Relaxed structures: TiTaCoAl

Shear strain was applied to TiTaCoAl between [001] and [100]. The strain is the decrease of the right angle between them, in hundredths of a radian. Indices refer to the conventional cell of the ordered crystal (Pmmm). On the tetragonal axes of the simpler crystal in which Al and Ti aren't told apart, [001] is of the type <001> and [100] is of the type <100>. Only the atoms relaxed in the strained cells.

TiTaCoAl (Pmmm), +1.12% shear strain between [001] and [100], relaxed in PBE (ABINIT):
{"group": "P2/m", "cell": {"a": 3.598, "b": 3.997, "c": 4.136, "beta": 90.64}, "sites": [["Al", "1e", 0.5, 0.5, 0], ["Co", "1f", 0, 0.5, 0.5], ["Ta", "1g", 0.5, 0, 0.5], ["Ti", "1a", 0, 0, 0]]}

TiTaCoAl (Pmmm), +2.25% shear strain between [001] and [100], relaxed in PBE (ABINIT):
{"group": "P2/m", "cell": {"a": 3.598, "b": 3.997, "c": 4.136, "beta": 91.29}, "sites": [["Al", "1e", 0.5, 0.5, 0], ["Co", "1f", 0, 0.5, 0.5], ["Ta", "1g", 0.5, 0, 0.5], ["Ti", "1a", 0, 0, 0]]}

TiTaCoAl (Pmmm), +3.38% shear strain between [001] and [100], relaxed in PBE (ABINIT):
{"group": "P2/m", "cell": {"a": 3.598, "b": 3.997, "c": 4.137, "beta": 91.94}, "sites": [["Al", "1e", 0.5, 0.5, 0], ["Co", "1f", 0, 0.5, 0.5], ["Ta", "1g", 0.5, 0, 0.5], ["Ti", "1a", 0, 0, 0]]}
